Relaxed structures: CoNiSi

Films of CoNiSi with (100) faces were cut to different thicknesses. Each has the bulk's composition, and bare surfaces. Indices refer to the conventional cell of the ordered crystal (Pnma). The in-plane lattice was held at the bulk's, and all atoms relaxed.

The (100) surface of CoNiSi (Pnma), 4.9 Å film, relaxed in PBEsol (VASP):
12
Lattice="3.6497 0 0 0 6.9843 0 0 0 17.5196" pbc="T T F"
Co 2.737 4.993 6.751
Si 2.737 2.723 7.276
Si 0.912 6.199 7.4
Ni 2.737 0.455 7.653
Ni 0.912 3.939 7.966
Co 0.912 1.652 8.502
Co 2.737 5.333 9.017
Ni 2.737 3.045 9.554
Ni 0.912 6.53 9.867
Si 2.737 0.786 10.12
Si 0.912 4.261 10.243
Co 0.912 1.991 10.768

The (100) surface of CoNiSi (Pnma), 7.4 Å film, relaxed in PBEsol (VASP):
18
Lattice="3.6497 0 0 0 6.9843 0 0 0 19.9776" pbc="T T F"
Co 2.737 4.918 6.748
Ni 2.737 0.441 7.322
Si 2.737 2.723 7.36
Si 0.912 6.148 7.452
Ni 0.912 3.932 8.08
Co 0.912 1.565 8.48
Co 2.737 5.488 8.986
Si 2.737 0.788 9.66
Ni 2.737 3.074 9.676
Si 0.912 4.28 10.317
Ni 0.912 6.566 10.301
Co 0.912 1.996 10.992
Co 2.737 5.057 11.497
Ni 2.737 0.44 11.898
Si 2.737 2.656 12.525
Si 0.912 6.215 12.618
Ni 0.912 3.934 12.656
Co 0.912 1.426 13.23

The (100) surface of CoNiSi (Pnma), 9.8 Å film, relaxed in PBEsol (VASP):
24
Lattice="3.6497 0 0 0 6.9843 0 0 0 22.4356" pbc="T T F"
Co 2.737 4.88 6.724
Ni 2.737 0.407 7.346
Si 2.737 2.679 7.329
Si 0.912 6.103 7.439
Ni 0.912 3.882 8.051
Co 0.912 1.511 8.503
Co 2.737 5.481 8.974
Ni 2.737 3.047 9.634
Si 2.737 0.739 9.73
Si 0.912 4.269 10.274
Ni 0.912 6.533 10.399
Co 0.912 1.987 10.984
Co 2.737 4.997 11.451
Ni 2.737 0.452 12.037
Si 2.737 2.716 12.161
Si 0.912 6.245 12.706
Ni 0.912 3.937 12.801
Co 0.912 1.504 13.461
Co 2.737 5.474 13.933
Ni 2.737 3.102 14.385
Si 2.737 0.881 14.997
Si 0.912 4.305 15.107
Ni 0.912 6.577 15.089
Co 0.912 2.104 15.711
